Relaxed structures: LaTaO4

In LaTaO4, every La atom was replaced by Y or Lu. Each began in the structure of LaTaO4, and the atoms and the lattice relaxed within its symmetry.

LuTaO4 (Cmc21), relaxed in HSE06 (VASP):
{"group": "Cmc2_1", "cell": {"a": 3.812, "b": 15.4, "c": 5.369}, "sites": [["Lu", "4a", 0, 0.1989, 0.0286], ["O", "4a", 0, 0.1014, 0.399], ["O", "4a", 0, 0.2993, 0.74], ["O", "4a", 0, 0.3318, 0.2404], ["O", "4a", 0, 0.4824, 0.642], ["Ta", "4a", 0, 0.4143, 0.964]]}
